Cubic CaZrIrAl from first principles

This crystal was built from MgZrIrAl (F-43m) by replacing Mg by Ca.

Method
Structure relaxed by r2SCAN in the program VASP. Also run on that structure: RPA@r2SCAN (VASP). Relaxed separately: the hybrid HSE06 (VASP) and PBEsol (VASP).

Computing times, on virtual CPUs of a shared Intel Xeon server
Method | k-points | One run
r2SCAN (VASP) | 8×8×8 | not given
r2SCAN (GPAW) | 8×8×8 | 1.8 min on 2 CPUs
PBEsol (VASP) | 8×8×8 | not given
rSCAN (GPAW) | 8×8×8 | 82 s on 2 CPUs
mTASK (VASP) | 8×8×8 | not given
HSE06 (VASP) | 4×4×4 | not given
HSEsol (VASP) | 4×4×4 | not given
RPA@r2SCAN (VASP) | n/a | not given
One run is the wall time to compute the 4-atom cell from scratch, at fixed geometry with those k-points, plus any analysis of its bands, orbitals and charges, which differs between methods. Semilocal runs correct the energies, forces and stresses of HSE06 (VASP) and HSEsol (VASP) for a coarse k-mesh, and a single run's time leaves them out. The RPA's time for a cell covers about twenty starts of its program, on the primitive cell and several k-meshes, which count as one run.

Spin-orbit coupling is left out of the properties listed below, though the crystal holds Ir. The RPA's numerical error is about 5 meV per atom in a crystal with a clear gap and 15 in one without, or at times three times that, so it doesn't resolve smaller differences. The HSE06 k-mesh is coarse, which can put its gap about 0.1 eV off.

Structure
The crystal is cubic (F-43m). Its primitive cell in fractional coordinates:
a, b, c = 4.682, 4.682, 4.682 Å; α, β, γ = 60°, 60°, 60°
Ca 0 0 0
Al 0.25 0.25 0.25
Zr 0.75 0.75 0.75
Ir 0.5 0.5 0.5

Properties
Property | r2SCAN | HSE06 | PBEsol | RPA@r2SCAN
Band gap (eV) | 1.34 | 1.75 | 1.10 | n/a
Formation energy (eV/atom) | −0.562 | −0.576 | −0.491 | −0.453
Volume per atom (Å³) | 18.14 | 18.03 | 17.74 | n/a
Bulk modulus (GPa) | 127 | n/a | 128 | n/a
Harmonic-mean hole mass (m_e) | 0.72 | n/a | 0.55 | n/a
Shear modulus (GPa) | 50 | n/a | 52 | n/a
Debye temperature from elasticity (K) | 316 | n/a | 323 | n/a
Highest TO phonon at Γ (cm⁻¹) | n/a | n/a | 304 | n/a

In r2SCAN the gap is indirect; the valence edge is mainly Zr d; the conduction edge is mainly Zr d. In GPAW, r2SCAN gives a harmonic-mean hole mass of 0.78 m_e.

Stability
At 0 K, PBEsol finds no imaginary vibration at the zone centre.